Relaxed structures: CuPtO3

In CuPtO3, every Cu atom was replaced by Fe, Co or Zn. Each began in the structure of CuPtO3, and the atoms and the lattice relaxed within its symmetry.

CuPtO3 (Cmmm), relaxed in PBEsol (VASP):
{"group": "Cmmm", "cell": {"a": 6.956, "b": 9.859, "c": 3.131}, "sites": [["Cu", "2a", 0, 0, 0], ["Cu", "2b", 0, 0.5, 0], ["O", "4j", 0, 0.1416, 0.5], ["O", "8p", 0.2002, 0.3721, 0], ["Pt", "4f", 0.25, 0.25, 0.5]]}

FePtO3 (Cmmm), spin-polarized, relaxed in PBEsol (VASP):
{"group": "Cmmm", "cell": {"a": 6.838, "b": 9.884, "c": 3.158}, "sites": [["Fe", "2a", 0, 0, 0], ["Fe", "2b", 0, 0.5, 0], ["O", "4j", 0, 0.1407, 0.5], ["O", "8p", 0.1988, 0.3753, 0], ["Pt", "4f", 0.25, 0.25, 0.5]]}

CoPtO3 (Cmmm), spin-polarized, relaxed in PBEsol (VASP):
{"group": "Cmmm", "cell": {"a": 6.762, "b": 9.724, "c": 3.159}, "sites": [["Co", "2a", 0, 0, 0], ["Co", "2b", 0, 0.5, 0], ["O", "4j", 0, 0.1367, 0.5], ["O", "8p", 0.2011, 0.376, 0], ["Pt", "4f", 0.25, 0.25, 0.5]]}

ZnPtO3 (Cmmm), relaxed in PBEsol (VASP):
{"group": "Cmmm", "cell": {"a": 7.038, "b": 9.961, "c": 3.153}, "sites": [["O", "4j", 0, 0.1484, 0.5], ["O", "8p", 0.2076, 0.3715, 0], ["Pt", "4f", 0.25, 0.25, 0.5], ["Zn", "2a", 0, 0, 0], ["Zn", "2b", 0, 0.5, 0]]}
